ZrNbSiGe (Pmm2)

This crystal was built from ZrTiSiGe (Pmm2; itself made from TiSi by substitution) by replacing Ti by Nb.

We optimised the atoms and lattice with plane-wave LDA in GPAW, keeping the symmetry. For comparison we relaxed it with the machine-learned potential PET-MAD-S 1.6.

Computing times, on virtual CPUs of a shared server
Method | k-points | One run
LDA (GPAW) | 9×5×7 | 3 min on 2 CPUs
PET-MAD-S 1.6 | n/a | under 1 s on 1 CPU
One run is the wall time to compute the 8-atom cell from scratch, at fixed geometry with those k-points, plus any analysis of its bands, orbitals and charges, which differs between methods.

A machine-learned potential finds that this structure, once disturbed, distorts and gains at least 186 meV per atom. The density of states is a broadened average over interpolated bands, and can be 20% or more from the value at the Fermi level itself.

data_ZrNbSiGe
_symmetry_space_group_name_H-M 'Pmm2'
_symmetry_Int_Tables_number 25
_cell_length_a 3.717
_cell_length_b 7.469
_cell_length_c 4.815
_cell_angle_alpha 90
_cell_angle_beta 90
_cell_angle_gamma 90
loop_
_atom_site_label
_atom_site_fract_x
_atom_site_fract_y
_atom_site_fract_z
Si1 0 0.2447 0.584
Nb1 0 0.5 0.002
Nb2 0.5 0 0.5892
Ge1 0.5 0.2537 0.0247
Zr1 0.5 0.5 0.5022
Zr2 0 0 0.0952

Formation energy (eV/atom): LDA gives −0.500, PET-MAD-S 1.6 gives −0.445
Volume per atom (Å³): LDA gives 16.71, PET-MAD-S 1.6 gives 17.54
Density of states at E_F (states/eV per atom): LDA gives 0.48

It has no band gap in LDA, and the states at the Fermi level are mainly Nb d and Zr d.

At 0 K, PET-MAD-S 1.6 finds it unstable against strain.